Relaxed structures: SnSe

Sheets with different numbers of (100) layers were taken from layered SnSe, stacked as in the bulk. Each sheet stands free in vacuum, and its atoms and in-plane lattice relaxed.

SnSe (Pnma), relaxed in rev-vdW-DF2 (Quantum ESPRESSO):
{"group": "Pnma", "cell": {"a": 11.724, "b": 4.204, "c": 4.453}, "sites": [["Se", "4c", 0.1438, 0.25, 0.524], ["Sn", "4c", 0.1213, 0.75, 0.1032]]}

A sheet of SnSe (Pnma), 3 layers, relaxed in rev-vdW-DF2 (Quantum ESPRESSO):
12
Lattice="4.2217 0 0 0 4.4246 0 0 0 27.7346" pbc="T T F"
Sn 1.055 4.012 6.573
Se 3.166 2.095 6.759
Se 1.055 4.309 9.294
Sn 3.166 1.787 9.501
Sn 1.055 2.63 12.367
Se 3.166 0.082 12.617
Se 1.055 2.295 15.117
Sn 3.166 0.418 15.368
Sn 1.055 3.999 18.234
Se 3.166 2.097 18.44
Se 1.055 4.307 20.976
Sn 3.166 1.8 21.161
